Crystal record: BaLaKS3 (Cmcm)

This crystal was built from BaLaAgS3 (Cmcm) by replacing Ag by K.

How was it computed?
VASP relaxed the cell in r2SCAN, with PBE PAW potentials (S, K_sv, Ba_sv_GW, La), a 520 eV cutoff, Gaussian smearing of 0.02 eV. That geometry also served for the hybrid HSE06 (Quantum ESPRESSO). A copy was also relaxed with PBEsol (VASP).

Computing times, on virtual CPUs of a shared Intel Xeon server
Method | k-points | One run
r2SCAN (VASP) | 6×6×2 | not given
PBEsol (VASP) | 6×6×2 | not given
HSE06 (Quantum ESPRESSO) | 3×3×1 | 15 min on 16 CPUs
B3LYP (VASP) | 3×3×1 | not given
One run is the wall time to compute the 12-atom cell from scratch, at fixed geometry with those k-points, plus any analysis of its bands, orbitals and charges, which differs between methods.

An atom moved by 3.7 Å as the cell relaxed, so its bonds may not be those that it was built with. The cell's proportions changed by 69% as it relaxed. The HSE06 k-mesh misses a band edge, which was reached by a step of 0.08 eV along the r2SCAN bands. The formation energy's elemental references include the S8 molecule. A review of the runs doubts the volume per atom, formation energy, band gap and harmonic-mean hole mass, as the cell's symmetry or starting geometry may have kept it from a lower structure.

Where are the atoms?
The crystal is orthorhombic (Cmcm). Its primitive cell in POSCAR format:
BaLaKS3
1.0
2.2128 -11.9687 0
2.2128 11.9687 0
0 0 12.0368
S K Ba La
6 2 2 2
Direct
0.993 0.007 0.25
0.007 0.993 0.75
0.5789 0.4211 0.9972
0.4211 0.5789 0.0028
0.4211 0.5789 0.4972
0.5789 0.4211 0.5028
0.5904 0.4096 0.25
0.4096 0.5904 0.75
0.4075 0.5925 0.25
0.5925 0.4075 0.75
0 0 0
0 0 0.5

What does the calculation predict?
Method | Band gap (eV) | Formation energy (eV/atom) | Volume per atom (Å³) | Harmonic-mean hole mass (m_e)
r2SCAN | 2.65 | −1.995 | 53.13 | 2.21
HSE06 | 2.90 | n/a | n/a | n/a
PBEsol | 2.16 | −1.730 | 51.60 | n/a

In r2SCAN the gap is indirect; the valence edge is mainly S p; the conduction edge is mainly La d.

What is known of its stability?
At 0 K, PBEsol finds almost no stiffness against one strain.